Relaxed structures: In8Te3Se4S

In In8Te3Se4S, one Se atom in 12 (site 3 of 4) was replaced by P, Br or Bi. All runs used one cell of 48 atoms, in which the atoms and the lattice relaxed.

P substituting for Se (site 3 of 4) in In8Te3Se4S (P3m1), 1 in 12, spin-polarized, relaxed in r2SCAN+D3(BJ):
{"group": "P31m", "cell": {"a": 7.147, "c": 33.963}, "sites": [["In", "1a", 0, 0, 0.3401], ["In", "1a", 0, 0, 0.4215], ["In", "1a", 0, 0, 0.8251], ["In", "1a", 0, 0, 0.9073], ["In", "2b", "1/3", "2/3", 0.3406], ["In", "2b", "1/3", "2/3", 0.4222], ["In", "2b", "1/3", "2/3", 0.8252], ["In", "2b", "1/3", "2/3", 0.9074], ["In", "3c", 0, 0.3167, 0.5895], ["In", "3c", 0, 0.3328, 0.6723], ["In", "3c", 0, 0.3332, 0.0829], ["In", "3c", 0, 0.3333, 0.1647], ["P", "1a", 0, 0, 0.5564], ["S", "1a", 0, 0, 0.703], ["S", "2b", "1/3", "2/3", 0.7024], ["Se", "1a", 0, 0, 0.2003], ["Se", "2b", "1/3", "2/3", 0.2003], ["Se", "2b", "1/3", "2/3", 0.5584], ["Se", "3c", 0, 0.3333, 0.943], ["Se", "3c", 0, 0.3335, 0.7902], ["Te", "1a", 0, 0, 0.0395], ["Te", "2b", "1/3", "2/3", 0.0396], ["Te", "3c", 0, 0.3316, 0.4653], ["Te", "3c", 0, 0.3341, 0.297]]}

P substituting for Se (site 3 of 4) in In8Te3Se4S (P3m1), 1 in 12, spin-polarized, relaxed in rVV10:
{"group": "P31m", "cell": {"a": 7.296, "c": 33.906}, "sites": [["In", "1a", 0, 0, 0.3386], ["In", "1a", 0, 0, 0.4217], ["In", "1a", 0, 0, 0.8246], ["In", "1a", 0, 0, 0.9085], ["In", "2b", "1/3", "2/3", 0.3391], ["In", "2b", "1/3", "2/3", 0.4224], ["In", "2b", "1/3", "2/3", 0.8247], ["In", "2b", "1/3", "2/3", 0.9086], ["In", "3c", 0, 0.6667, 0.1654], ["In", "3c", 0, 0.6667, 0.0819], ["In", "3c", 0, 0.6669, 0.6735], ["In", "3c", 0, 0.6856, 0.5891], ["P", "1a", 0, 0, 0.5544], ["S", "1a", 0, 0, 0.7047], ["S", "2b", "1/3", "2/3", 0.7042], ["Se", "1a", 0, 0, 0.202], ["Se", "2b", "1/3", "2/3", 0.2019], ["Se", "2b", "1/3", "2/3", 0.5574], ["Se", "3c", 0, 0.6665, 0.789], ["Se", "3c", 0, 0.6667, 0.9452], ["Te", "1a", 0, 0, 0.0378], ["Te", "2b", "1/3", "2/3", 0.0378], ["Te", "3c", 0, 0.6659, 0.2947], ["Te", "3c", 0, 0.6684, 0.4663]]}

Br substituting for Se (site 3 of 4) in In8Te3Se4S (P3m1), 1 in 12, spin-polarized, relaxed in r2SCAN+D3(BJ):
{"group": "P31m", "cell": {"a": 7.191, "c": 34.279}, "sites": [["Br", "1a", 0, 0, 0.5616], ["In", "1a", 0, 0, 0.3367], ["In", "1a", 0, 0, 0.4175], ["In", "1a", 0, 0, 0.8275], ["In", "1a", 0, 0, 0.9091], ["In", "2b", "1/3", "2/3", 0.3371], ["In", "2b", "1/3", "2/3", 0.4179], ["In", "2b", "1/3", "2/3", 0.8273], ["In", "2b", "1/3", "2/3", 0.9089], ["In", "3c", 0, 0.3333, 0.1633], ["In", "3c", 0, 0.3333, 0.0822], ["In", "3c", 0, 0.336, 0.6774], ["In", "3c", 0, 0.365, 0.5952], ["S", "1a", 0, 0, 0.7025], ["S", "2b", "1/3", "2/3", 0.7048], ["Se", "1a", 0, 0, 0.1982], ["Se", "2b", "1/3", "2/3", 0.1982], ["Se", "2b", "1/3", "2/3", 0.5557], ["Se", "3c", 0, 0.3329, 0.7927], ["Se", "3c", 0, 0.3335, 0.9435], ["Te", "1a", 0, 0, 0.0396], ["Te", "2b", "1/3", "2/3", 0.0396], ["Te", "3c", 0, 0.3324, 0.4607], ["Te", "3c", 0, 0.3339, 0.2945]]}

Br substituting for Se (site 3 of 4) in In8Te3Se4S (P3m1), 1 in 12, spin-polarized, relaxed in rVV10:
{"group": "P31m", "cell": {"a": 7.353, "c": 34.1}, "sites": [["Br", "1a", 0, 0, 0.5597], ["In", "1a", 0, 0, 0.3355], ["In", "1a", 0, 0, 0.4182], ["In", "1a", 0, 0, 0.8268], ["In", "1a", 0, 0, 0.9102], ["In", "2b", "1/3", "2/3", 0.3361], ["In", "2b", "1/3", "2/3", 0.4189], ["In", "2b", "1/3", "2/3", 0.8265], ["In", "2b", "1/3", "2/3", 0.91], ["In", "3c", 0, 0.3332, 0.1643], ["In", "3c", 0, 0.3332, 0.0812], ["In", "3c", 0, 0.3341, 0.6788], ["In", "3c", 0, 0.3638, 0.5941], ["S", "1a", 0, 0, 0.7044], ["S", "2b", "1/3", "2/3", 0.7057], ["Se", "1a", 0, 0, 0.2001], ["Se", "2b", "1/3", "2/3", 0.2], ["Se", "2b", "1/3", "2/3", 0.5531], ["Se", "3c", 0, 0.3329, 0.7912], ["Se", "3c", 0, 0.3336, 0.9456], ["Te", "1a", 0, 0, 0.0378], ["Te", "2b", "1/3", "2/3", 0.0378], ["Te", "3c", 0, 0.332, 0.4624], ["Te", "3c", 0, 0.3343, 0.2926]]}

Bi substituting for Se (site 3 of 4) in In8Te3Se4S (P3m1), 1 in 12, spin-polarized, relaxed in r2SCAN+D3(BJ):
{"group": "P31m", "cell": {"a": 7.19, "c": 34.08}, "sites": [["Bi", "1a", 0, 0, 0.55], ["In", "1a", 0, 0, 0.3377], ["In", "1a", 0, 0, 0.4189], ["In", "1a", 0, 0, 0.8266], ["In", "1a", 0, 0, 0.9086], ["In", "2b", "1/3", "2/3", 0.3379], ["In", "2b", "1/3", "2/3", 0.4192], ["In", "2b", "1/3", "2/3", 0.8265], ["In", "2b", "1/3", "2/3", 0.9085], ["In", "3c", 0, 0.6621, 0.5932], ["In", "3c", 0, 0.6646, 0.6756], ["In", "3c", 0, 0.6667, 0.1638], ["In", "3c", 0, 0.6667, 0.0822], ["S", "1a", 0, 0, 0.7045], ["S", "2b", "1/3", "2/3", 0.7058], ["Se", "1a", 0, 0, 0.1989], ["Se", "2b", "1/3", "2/3", 0.1988], ["Se", "2b", "1/3", "2/3", 0.5599], ["Se", "3c", 0, 0.6666, 0.9437], ["Se", "3c", 0, 0.6668, 0.7922], ["Te", "1a", 0, 0, 0.0394], ["Te", "2b", "1/3", "2/3", 0.0394], ["Te", "3c", 0, 0.6664, 0.2949], ["Te", "3c", 0, 0.6672, 0.4622]]}

Bi substituting for Se (site 3 of 4) in In8Te3Se4S (P3m1), 1 in 12, spin-polarized, relaxed in rVV10:
{"group": "P31m", "cell": {"a": 7.348, "c": 34.02}, "sites": [["Bi", "1a", 0, 0, 0.4519], ["In", "1a", 0, 0, 0.0903], ["In", "1a", 0, 0, 0.174], ["In", "1a", 0, 0, 0.581], ["In", "1a", 0, 0, 0.6638], ["In", "2b", "1/3", "2/3", 0.0904], ["In", "2b", "1/3", "2/3", 0.1741], ["In", "2b", "1/3", "2/3", 0.5802], ["In", "2b", "1/3", "2/3", 0.6634], ["In", "3c", 0, 0.3332, 0.9188], ["In", "3c", 0, 0.3332, 0.8355], ["In", "3c", 0, 0.3353, 0.323], ["In", "3c", 0, 0.3369, 0.4073], ["S", "1a", 0, 0, 0.294], ["S", "2b", "1/3", "2/3", 0.2927], ["Se", "1a", 0, 0, 0.7995], ["Se", "2b", "1/3", "2/3", 0.4412], ["Se", "2b", "1/3", "2/3", 0.7996], ["Se", "3c", 0, 0.3332, 0.2092], ["Se", "3c", 0, 0.3334, 0.0545], ["Te", "1a", 0, 0, 0.9623], ["Te", "2b", "1/3", "2/3", 0.9622], ["Te", "3c", 0, 0.3322, 0.5365], ["Te", "3c", 0, 0.3339, 0.707]]}
